Computed properties of Zr2NbMoS8 (Imm2)

The starting structure is that of MoS2 (P6_3/mmc), with 1/2 of the Mo replaced by Zr and 1/4 of the Mo replaced by Nb in one ordered arrangement.

How was it computed?
We optimised the atoms and lattice with plane-wave r2SCAN+D3(BJ) in our DFT code, keeping the symmetry. We then ran optPBE-vdW (VASP) on the result. For comparison we relaxed it with the hybrid HSE06+D3(BJ) (our DFT code) and rVV10 (our DFT code).

Computing times, on virtual CPUs of a shared AMD EPYC server
Method | k-points | One run
r2SCAN+D3(BJ) (our DFT code) | 9×9×9 | 2.6 min on 2 CPUs
r2SCAN+D3(BJ) (VASP) | 9×9×9 | not given
rVV10 (our DFT code) | 9×9×9 | 2.8 min on 1 CPU
optPBE-vdW (VASP) | 9×9×9 | not given
r2SCAN+D3(BJ)-ATM (our DFT code) | 9×9×9 | 2.9 min on 1 CPU
HSE06+D3(BJ) (our DFT code) | 9×9×9 | 3.9 min on 16 CPUs
One run is the wall time to compute the 12-atom cell from scratch, at fixed geometry with those k-points, plus any analysis of its bands, orbitals and charges, which differs between methods.

The formation energy's elemental references include the S8 molecule. HSE06+D3(BJ) (our DFT code): In tests on layered crystals, this functional made a layer's own lattice about 1% too small, and put the layers about 3% too close. HSE06+D3(BJ) tends to make a metal's bands too wide and its moments too large, so a GGA is often nearer to measurement. optPBE-vdW is a nonlocal van der Waals functional whose exchange was fitted to molecular dimers. The density of states is a broadened average over interpolated bands, and can be 20% or more from the value at the Fermi level itself.

Where are the atoms?
The crystal is orthorhombic (Imm2). Its primitive cell in POSCAR format:
Zr2NbMoS8
1.0
-3.4105 0 0
0 0 -5.91
1.7053 -12.2391 -2.955
S Zr Nb Mo
8 2 1 1
Direct
0.9396 0.7312 0.8792
0.314 0.0133 0.628
0.0604 0.6104 0.1208
0.1831 0.1604 0.3662
0.4384 0.2207 0.8768
0.8169 0.5266 0.6338
0.5616 0.0975 0.1232
0.686 0.6413 0.372
0.745 0.9238 0.49
0.255 0.4137 0.51
0 0.3268 0
0.5 0.8343 0

What does the calculation predict?
Method | Formation energy (eV/atom) | Volume per atom (Å³) | Density of states within 0.4 eV of E_F (states/eV per atom)
r2SCAN+D3(BJ) | −1.360 | 20.56 | 0.28
HSE06+D3(BJ) | −1.339 | 19.26 | 0.17
rVV10 | −1.236 | 21.08 | 0.35
optPBE-vdW | n/a | n/a | 0.34

It has no band gap in r2SCAN+D3(BJ), and the states at the Fermi level are mainly Mo d, Nb d and S p. It has none in HSE06+D3(BJ) either. The tight-binding model GFN1-xTB disagrees on the density of states within 0.4 eV of E_F, giving 0.58 states/eV per atom.